Computed properties of TaNi2Mo8 (C2/m)

TaNi2Mo8 was modelled from TaW2Mo8 (C2/m) by replacing W by Ni.

Method
r2SCAN: meta-GGA DFT (our DFT code), gave the structure
HSE06: hybrid DFT (our DFT code), relaxed for itself
PBEsol: plane-wave DFT (our DFT code), relaxed for itself
SevenNet-l3i5: machine-learned potential, relaxed for itself

Computing times, on virtual CPUs of a shared AMD EPYC server
Method | k-points | One run
r2SCAN (our DFT code) | 8×8×5 | 2.4 min on 1 CPU
r2SCAN (GPAW) | 8×8×5 | not given
PBEsol (our DFT code) | 8×8×5 | 86 s on 1 CPU
r2SCAN+rVV10 (our DFT code) | 8×8×5 | 62 s on 2 CPUs
HSE06 (our DFT code) | 8×8×5 | 65 s on 12 CPUs
SevenNet-l3i5 | n/a | under 1 s on 1 CPU
One run is the wall time to compute the 11-atom cell from scratch, at fixed geometry with those k-points, plus any analysis of its bands, orbitals and charges, which differs between methods.

The properties listed below are for a state with no moment on Ni. HSE06 tends to make a metal's bands too wide and its moments too large, so a GGA is often nearer to measurement. The density of states is a broadened average over interpolated bands, and can be 20% or more from the value at the Fermi level itself.

Structure
The crystal is monoclinic (C2/m). Its primitive cell in extended XYZ format, in Å:
11
Lattice="6.411 -2.2041 -0.124 6.411 2.2041 -0.124 -3.5171 0 5.8992" pbc="T T T"
Mo -0.316 0 2.655
Mo 9.62 0 2.997
Mo -0.819 0 5.223
Mo 10.124 0 0.428
Mo 1.747 0 4.684
Mo 7.558 0 0.967
Mo 4.931 0 1.55
Mo 4.374 0 4.101
Ta 0 0 0
Ni 2.306 0 1.93
Ni 6.999 0 3.721

Properties
Formation energy (eV/atom): r2SCAN gives 0.126, HSE06 gives 0.183, PBEsol gives 0.099, SevenNet-l3i5 gives −0.032
Volume per atom (Å³): r2SCAN gives 14.98, HSE06 gives 14.82, PBEsol gives 14.71, SevenNet-l3i5 gives 15.36
Bulk modulus (GPa): PBEsol gives 255, SevenNet-l3i5 gives 228
Density of states within 0.4 eV of E_F (states/eV per atom): r2SCAN gives 0.93, HSE06 gives 0.65, PBEsol gives 0.98
Shear modulus (GPa): PBEsol gives 81, SevenNet-l3i5 gives 46
Debye temperature from elasticity (K): PBEsol gives 372, SevenNet-l3i5 gives 284

It has no band gap in r2SCAN, and the states at the Fermi level are mainly Mo d and Ni d. It has none in HSE06 either.

Stability
At 0 K, PBEsol finds no imaginary vibration at the zone centre. In r2SCAN it is unstable against its elements.